Monoclinic YAl3O6 from first principles

YAl3O6 was built from GaAl3O6 (Cm; itself made from Al2O3 by substitution) by replacing Ga by Y.

Method
We optimised the atoms and lattice with plane-wave PBE in VASP, keeping the symmetry. For comparison we relaxed it with the machine-learned potential MACE-MPA-0.

Computing times, on virtual CPUs of a shared server
Method | k-points | One run
PBE (VASP) | 8×4×8 | 3.6 min on 1 CPU
MACE-MPA-0 | n/a | under 1 s on 1 CPU
One run is the wall time to compute the 10-atom cell from scratch, at fixed geometry with those k-points, plus any analysis of its bands, orbitals and charges, which differs between methods.

An atom moved by 1.3 Å as the cell relaxed, so its bonds may not be those that it was built with. The cell's proportions changed by 38% as it relaxed.

Properties
Property | PBE | MACE-MPA-0
Band gap (eV) | 4.42 | n/a
Formation energy (eV/atom) | −3.071 | −3.212
Volume per atom (Å³) | 11.68 | 11.65
Bulk modulus (GPa) | n/a | 138
Harmonic-mean electron mass (m_e) | 0.394 | n/a

In PBE the gap is nearly direct; the valence edge is mainly O p; the conduction edge is mainly O s and Al s.

Stability
At 0 K, MACE-MPA-0 finds no imaginary vibration in a supercell of 20 atoms.

Structure
The crystal is monoclinic, C2/m (No. 12), with a = 10.781 Å, b = 3.287 Å, c = 6.934 Å, β = 108.1°. Its sites are O 4i (0.3569, 0, 0.380), 4i (0.0519, 0, 0.191), 4i (0.6767, 0, 0.038); Al 4i (0.2209, 0, 0.166), 2b (0, 1/2, 0); Y 2c (0, 0, 1/2). Y has 6 O at 2.23 to 2.38 Å.